TbMnSi (Pnma)

The starting structure is Materials Project mp-20597.

VASP relaxed the atoms and the lattice in PBE, with PBE PAW potentials (Si, Mn_pv, Tb_3), a 520 eV cutoff, Gaussian smearing of 0.1 eV and 4×7×4 k-points along the computed cell's own vectors. The spins are collinear and spin–orbit coupling is left out, so no moment has an orbital part. An atom's moment is the part within a sphere round it, so the atoms' moments needn't add up to the cell's. In a test, such moments on V to Ni lay typically 0.2 to 0.4 μB from measured ordered moments. In a test, a search of spin orders like the one below ended with antiparallel spins for three in four known antiferromagnets, and with parallel ones for seven in eight ferromagnets.

Computing times, on virtual CPUs of a shared server
Method | k-points | Work | Runs | Total CPU time
PBE (VASP) | 4×7×4 | 1 cell of 12 atoms, relaxed | 8 | 4.3 h
A total includes any relaxation, mostly from another method's geometry, and further runs for band edges, spin states, other properties or references, whose cells and meshes can differ.

The 4f electrons of Tb are frozen in the core, as in Tb³⁺, so no computed moment includes theirs. By Hund's rules the free ion has 9 μB, from spin and orbit together, and a crystal's field can lower that. The PBE formation energy is against the pure elements, each relaxed by the same method, and has no fitted corrections. In a test on known compounds, such values lay typically 0.05 eV per atom from measured enthalpies, and over 0.18 in one case of ten. It doesn't show whether the crystal is stable against other compounds.

Net spin moment of the 12-atom cell, without the 4f electrons of Tb: PBE gives 0.00 μB
Formation energy: PBE gives −0.525 eV/atom
Volume: PBE gives 18.60 Å³ per atom

In PBE the state given has antiparallel spins that cancel, and no gap or one of under 0.1 eV. Its spins started with sizes of 4 μB on Mn. The crystal was first relaxed from a start with parallel spins, and two other patterns of signs were then tried at that geometry. The lower lay 73 meV per atom of Mn below the first state, so it was relaxed in its turn and is the one given. The first had parallel spins, with a net moment of 9.80 μB for this cell. An order that wasn't tried may lie lower. The relaxation kept the symmetry of the atoms and their starting spins. Any distortions of under 0.02 Å were then averaged out.

The crystal is orthorhombic (Pnma). Its 12-atom cell in fractional coordinates:
a, b, c = 6.996, 4.128, 7.73 Å; α, β, γ = 90°, 90°, 90°
Si 0.788 0.25 0.11
Si 0.212 0.75 0.89
Si 0.288 0.25 0.39
Si 0.712 0.75 0.61
Mn 0.8548 0.75 0.9373
Mn 0.1452 0.25 0.0627
Mn 0.3548 0.75 0.5627
Mn 0.6452 0.25 0.4373
Tb 0.5103 0.25 0.8137
Tb 0.4897 0.75 0.1863
Tb 0.0103 0.25 0.6863
Tb 0.9897 0.75 0.3137

Spin moments in μB, without the 4f electrons of Tb, in the same order of atoms:
PBE: 0.00 0.00 0.00 0.00 3.02 −3.02 3.02 −3.02 −0.04 0.04 −0.04 0.04

The measured lattice constant a is 6.992 Å (Ijjaali et al., 1999), while PBE gives 6.996 Å. The measured lattice constant b is 4.086 Å (Ijjaali et al., 1999), while PBE gives 4.128 Å. The measured lattice constant c is 7.974 Å (Ijjaali et al., 1999), while PBE gives 7.730 Å. The measured ordered moment of Mn is 3.3 μB at 2 K (Welter et al., 1999; it includes the orbital moment). The measured ordered moment of Tb is 8.63 μB at 2 K (Welter et al., 1999; it includes the orbital moment).